Relaxed structures: CdSe

Biaxial strain was applied to CdSe in the (0001) plane. Positive strain is tensile. The atoms and the rest of the lattice relaxed, so that the only stress is the imposed one.

CdSe (P63mc), relaxed in optB86b-vdW (VASP):
{"group": "P6_3mc", "cell": {"a": 4.344, "c": 7.105}, "sites": [["Cd", "2b", "1/3", "2/3", 0.0004], ["Se", "2b", "1/3", "2/3", 0.3755]]}

CdSe (P63mc), -0.5% biaxial strain in the (0001) plane, relaxed in PBEsol (GPAW):
{"group": "P6_3mc", "cell": {"a": 4.274, "c": 7.044}, "sites": [["Cd", "2b", "1/3", "2/3", 0.0012], ["Se", "2b", "1/3", "2/3", 0.3747]]}

CdSe (P63mc), -0.5% biaxial strain in the (0001) plane, relaxed in optB86b-vdW (VASP):
{"group": "P6_3mc", "cell": {"a": 4.322, "c": 7.138}, "sites": [["Cd", "2b", "1/3", "2/3", 0.0015], ["Se", "2b", "1/3", "2/3", 0.3744]]}

CdSe (P63mc), -1% biaxial strain in the (0001) plane, relaxed in optB86b-vdW (VASP):
{"group": "P6_3mc", "cell": {"a": 4.3, "c": 7.171}, "sites": [["Cd", "2b", "1/3", "2/3", 0.0025], ["Se", "2b", "1/3", "2/3", 0.3733]]}

CdSe (P63mc), -1.5% biaxial strain in the (0001) plane, relaxed in PBEsol (GPAW):
{"group": "P6_3mc", "cell": {"a": 4.231, "c": 7.108}, "sites": [["Cd", "2b", "1/3", "2/3", 0.0033], ["Se", "2b", "1/3", "2/3", 0.3726]]}

CdSe (P63mc), -1.5% biaxial strain in the (0001) plane, relaxed in optB86b-vdW (VASP):
{"group": "P6_3mc", "cell": {"a": 4.279, "c": 7.204}, "sites": [["Cd", "2b", "1/3", "2/3", 0.0036], ["Se", "2b", "1/3", "2/3", 0.3722]]}

CdSe (P63mc), -1.5% biaxial strain in the (0001) plane, other dimensions held, relaxed in PBEsol (GPAW):
{"group": "P6_3mc", "cell": {"a": 4.231, "c": 7.012}, "sites": [["Cd", "2b", "1/3", "2/3", 0.0019], ["Se", "2b", "1/3", "2/3", 0.374]]}

CdSe (P63mc), -1.5% biaxial strain in the (0001) plane, other dimensions held, relaxed in optB86b-vdW (VASP):
{"group": "P6_3mc", "cell": {"a": 4.279, "c": 7.105}, "sites": [["Cd", "2b", "1/3", "2/3", 0.0022], ["Se", "2b", "1/3", "2/3", 0.3737]]}
